Relaxed structures: BaNiPF

Biaxial strain was applied to BaNiPF in the (001) plane. Positive strain is tensile. The atoms and the rest of the lattice relaxed, so that the only stress is the imposed one.

BaNiPF (P4/nmm), relaxed in BEEF-vdW (VASP):
{"group": "P4/nmm", "origin": 2, "cell": {"a": 4.139, "c": 9.031}, "sites": [["Ba", "2c", 0.25, 0.25, 0.6825], ["F", "2b", 0.25, 0.75, 0.5], ["Ni", "2a", 0.25, 0.75, 0], ["P", "2c", 0.25, 0.25, 0.1095]]}

BaNiPF (P4/nmm), relaxed in r2SCAN+SOC (our DFT code):
{"group": "P4/nmm", "origin": 2, "cell": {"a": 4.067, "c": 9.058}, "sites": [["Ba", "2c", 0.25, 0.25, 0.6805], ["F", "2b", 0.25, 0.75, 0.5], ["Ni", "2a", 0.25, 0.75, 0], ["P", "2c", 0.25, 0.25, 0.1086]]}

BaNiPF (P4/nmm), -1.6% biaxial strain in the (001) plane, relaxed in r2SCAN (our DFT code):
{"group": "P4/nmm", "origin": 2, "cell": {"a": 4.001, "c": 9.209}, "sites": [["Ba", "2c", 0.25, 0.25, 0.6805], ["F", "2b", 0.25, 0.75, 0.5], ["Ni", "2a", 0.25, 0.75, 0], ["P", "2c", 0.25, 0.25, 0.1109]]}

BaNiPF (P4/nmm), -1.6% biaxial strain in the (001) plane, relaxed in PBEsol (our DFT code):
{"group": "P4/nmm", "origin": 2, "cell": {"a": 3.959, "c": 9.106}, "sites": [["Ba", "2c", 0.25, 0.25, 0.6808], ["F", "2b", 0.25, 0.75, 0.5], ["Ni", "2a", 0.25, 0.75, 0], ["P", "2c", 0.25, 0.25, 0.1135]]}

BaNiPF (P4/nmm), -1.6% biaxial strain in the (001) plane, relaxed in BEEF-vdW (VASP):
{"group": "P4/nmm", "origin": 2, "cell": {"a": 4.072, "c": 9.178}, "sites": [["Ba", "2c", 0.25, 0.25, 0.6824], ["F", "2b", 0.25, 0.75, 0.5], ["Ni", "2a", 0.25, 0.75, 0], ["P", "2c", 0.25, 0.25, 0.1122]]}

BaNiPF (P4/nmm), -1.6% biaxial strain in the (001) plane, relaxed in r2SCAN+SOC (our DFT code):
{"group": "P4/nmm", "origin": 2, "cell": {"a": 4.002, "c": 9.205}, "sites": [["Ba", "2c", 0.25, 0.25, 0.6805], ["F", "2b", 0.25, 0.75, 0.5], ["Ni", "2a", 0.25, 0.75, 0], ["P", "2c", 0.25, 0.25, 0.1109]]}

BaNiPF (P4/nmm), -0.8% biaxial strain in the (001) plane, relaxed in r2SCAN (our DFT code):
{"group": "P4/nmm", "origin": 2, "cell": {"a": 4.033, "c": 9.136}, "sites": [["Ba", "2c", 0.25, 0.25, 0.6805], ["F", "2b", 0.25, 0.75, 0.5], ["Ni", "2a", 0.25, 0.75, 0], ["P", "2c", 0.25, 0.25, 0.11]]}

BaNiPF (P4/nmm), -0.8% biaxial strain in the (001) plane, relaxed in PBEsol (our DFT code):
{"group": "P4/nmm", "origin": 2, "cell": {"a": 3.991, "c": 9.034}, "sites": [["Ba", "2c", 0.25, 0.25, 0.6808], ["F", "2b", 0.25, 0.75, 0.5], ["Ni", "2a", 0.25, 0.75, 0], ["P", "2c", 0.25, 0.25, 0.1124]]}

BaNiPF (P4/nmm), -0.8% biaxial strain in the (001) plane, relaxed in BEEF-vdW (VASP):
{"group": "P4/nmm", "origin": 2, "cell": {"a": 4.105, "c": 9.106}, "sites": [["Ba", "2c", 0.25, 0.25, 0.6825], ["F", "2b", 0.25, 0.75, 0.5], ["Ni", "2a", 0.25, 0.75, 0], ["P", "2c", 0.25, 0.25, 0.111]]}

BaNiPF (P4/nmm), -0.8% biaxial strain in the (001) plane, relaxed in r2SCAN+SOC (our DFT code):
{"group": "P4/nmm", "origin": 2, "cell": {"a": 4.034, "c": 9.132}, "sites": [["Ba", "2c", 0.25, 0.25, 0.6805], ["F", "2b", 0.25, 0.75, 0.5], ["Ni", "2a", 0.25, 0.75, 0], ["P", "2c", 0.25, 0.25, 0.1098]]}

BaNiPF (P4/nmm), +0.8% biaxial strain in the (001) plane, relaxed in r2SCAN (our DFT code):
{"group": "P4/nmm", "origin": 2, "cell": {"a": 4.098, "c": 8.985}, "sites": [["Ba", "2c", 0.25, 0.25, 0.6805], ["F", "2b", 0.25, 0.75, 0.5], ["Ni", "2a", 0.25, 0.75, 0], ["P", "2c", 0.25, 0.25, 0.1071]]}

BaNiPF (P4/nmm), +0.8% biaxial strain in the (001) plane, relaxed in PBEsol (our DFT code):
{"group": "P4/nmm", "origin": 2, "cell": {"a": 4.055, "c": 8.891}, "sites": [["Ba", "2c", 0.25, 0.25, 0.6806], ["F", "2b", 0.25, 0.75, 0.5], ["Ni", "2a", 0.25, 0.75, 0], ["P", "2c", 0.25, 0.25, 0.1103]]}

BaNiPF (P4/nmm), +0.8% biaxial strain in the (001) plane, relaxed in BEEF-vdW (VASP):
{"group": "P4/nmm", "origin": 2, "cell": {"a": 4.171, "c": 8.962}, "sites": [["Ba", "2c", 0.25, 0.25, 0.6825], ["F", "2b", 0.25, 0.75, 0.5], ["Ni", "2a", 0.25, 0.75, 0], ["P", "2c", 0.25, 0.25, 0.1081]]}

BaNiPF (P4/nmm), +0.8% biaxial strain in the (001) plane, relaxed in r2SCAN+SOC (our DFT code):
{"group": "P4/nmm", "origin": 2, "cell": {"a": 4.099, "c": 8.984}, "sites": [["Ba", "2c", 0.25, 0.25, 0.6804], ["F", "2b", 0.25, 0.75, 0.5], ["Ni", "2a", 0.25, 0.75, 0], ["P", "2c", 0.25, 0.25, 0.1072]]}

BaNiPF (P4/nmm), +1.6% biaxial strain in the (001) plane, relaxed in r2SCAN (our DFT code):
{"group": "P4/nmm", "origin": 2, "cell": {"a": 4.131, "c": 8.913}, "sites": [["Ba", "2c", 0.25, 0.25, 0.6803], ["F", "2b", 0.25, 0.75, 0.5], ["Ni", "2a", 0.25, 0.75, 0], ["P", "2c", 0.25, 0.25, 0.1057]]}

BaNiPF (P4/nmm), +1.6% biaxial strain in the (001) plane, relaxed in PBEsol (our DFT code):
{"group": "P4/nmm", "origin": 2, "cell": {"a": 4.087, "c": 8.817}, "sites": [["Ba", "2c", 0.25, 0.25, 0.6805], ["F", "2b", 0.25, 0.75, 0.5], ["Ni", "2a", 0.25, 0.75, 0], ["P", "2c", 0.25, 0.25, 0.1087]]}

BaNiPF (P4/nmm), +1.6% biaxial strain in the (001) plane, relaxed in BEEF-vdW (VASP):
{"group": "P4/nmm", "origin": 2, "cell": {"a": 4.205, "c": 8.897}, "sites": [["Ba", "2c", 0.25, 0.25, 0.6823], ["F", "2b", 0.25, 0.75, 0.5], ["Ni", "2a", 0.25, 0.75, 0], ["P", "2c", 0.25, 0.25, 0.107]]}

BaNiPF (P4/nmm), +1.6% biaxial strain in the (001) plane, relaxed in r2SCAN+SOC (our DFT code):
{"group": "P4/nmm", "origin": 2, "cell": {"a": 4.132, "c": 8.912}, "sites": [["Ba", "2c", 0.25, 0.25, 0.6803], ["F", "2b", 0.25, 0.75, 0.5], ["Ni", "2a", 0.25, 0.75, 0], ["P", "2c", 0.25, 0.25, 0.1058]]}

BaNiPF (P4/nmm), +1.6% biaxial strain in the (001) plane, other dimensions held, relaxed in r2SCAN (our DFT code):
{"group": "P4/nmm", "origin": 2, "cell": {"a": 4.131, "c": 9.061}, "sites": [["Ba", "2c", 0.25, 0.25, 0.68], ["F", "2b", 0.25, 0.75, 0.5], ["Ni", "2a", 0.25, 0.75, 0], ["P", "2c", 0.25, 0.25, 0.1049]]}

BaNiPF (P4/nmm), +1.6% biaxial strain in the (001) plane, other dimensions held, relaxed in PBEsol (our DFT code):
{"group": "P4/nmm", "origin": 2, "cell": {"a": 4.087, "c": 8.963}, "sites": [["Ba", "2c", 0.25, 0.25, 0.6802], ["F", "2b", 0.25, 0.75, 0.5], ["Ni", "2a", 0.25, 0.75, 0], ["P", "2c", 0.25, 0.25, 0.108]]}

BaNiPF (P4/nmm), +1.6% biaxial strain in the (001) plane, other dimensions held, relaxed in BEEF-vdW (VASP):
{"group": "P4/nmm", "origin": 2, "cell": {"a": 4.205, "c": 9.034}, "sites": [["Ba", "2c", 0.25, 0.25, 0.682], ["F", "2b", 0.25, 0.75, 0.5], ["Ni", "2a", 0.25, 0.75, 0], ["P", "2c", 0.25, 0.25, 0.1061]]}

BaNiPF (P4/nmm), +1.6% biaxial strain in the (001) plane, other dimensions held, relaxed in r2SCAN+SOC (our DFT code):
{"group": "P4/nmm", "origin": 2, "cell": {"a": 4.132, "c": 9.059}, "sites": [["Ba", "2c", 0.25, 0.25, 0.68], ["F", "2b", 0.25, 0.75, 0.5], ["Ni", "2a", 0.25, 0.75, 0], ["P", "2c", 0.25, 0.25, 0.1051]]}
